Orthorhombic TaWMoN3 from first principles

TaWMoN3 was built from TaWMoP3 (Amm2; itself made from MoP by substitution) by replacing P by N.

How was it computed?
VASP relaxed the cell in r2SCAN, with PBE PAW potentials (N, Mo_sv, Ta_pv, W_sv), a 520 eV cutoff, Gaussian smearing of 0.1 eV. A copy was also relaxed with PBEsol (VASP) and the machine-learned potential PET-MAD-S 1.6.

Computing times, on virtual CPUs of a shared Intel Xeon server
Method | k-points | One run
r2SCAN (VASP) | 14×14×14 | 4.7 min on 4 CPUs
PBEsol (VASP) | 14×14×14 | 2.3 min on 4 CPUs
revTPSS (VASP) | 14×14×14 | 6.4 min on 4 CPUs
PET-MAD-S 1.6 | n/a | under 1 s on 1 CPU
One run is the wall time to compute the 6-atom cell from scratch, at fixed geometry with those k-points, plus any analysis of its bands, orbitals and charges, which differs between methods.

The density of states is a broadened average over interpolated bands, and can be 20% or more from the value at the Fermi level itself.

Where are the atoms?
The crystal is orthorhombic (Amm2). Its primitive cell in fractional coordinates:
a, b, c = 2.878, 2.888, 7.648 Å; α, β, γ = 100.88°, 90°, 90°
N 0.5 0.8872 0.7744
N 0.5 0.2207 0.4414
N 0.5 0.5574 0.1148
Mo 0 0.0035 0.0071
Ta 0 0.3333 0.6667
W 0 0.6645 0.329

What is known of its stability?
At 0 K, PET-MAD-S 1.6 finds no imaginary vibration in a supercell of 24 atoms.

What does the calculation predict?
Property | Method and value
Formation energy (eV/atom) | r2SCAN gives −0.656, PBEsol gives −0.736, PET-MAD-S 1.6 gives −0.654
Volume per atom (Å³) | r2SCAN gives 10.41, PBEsol gives 10.23, PET-MAD-S 1.6 gives 10.33
Bulk modulus (GPa) | PET-MAD-S 1.6 gives 284
Density of states at E_F (states/eV per atom) | r2SCAN gives 0.45, PBEsol gives 0.45

It has no band gap in r2SCAN, and the states at the Fermi level are mainly Mo d and W d.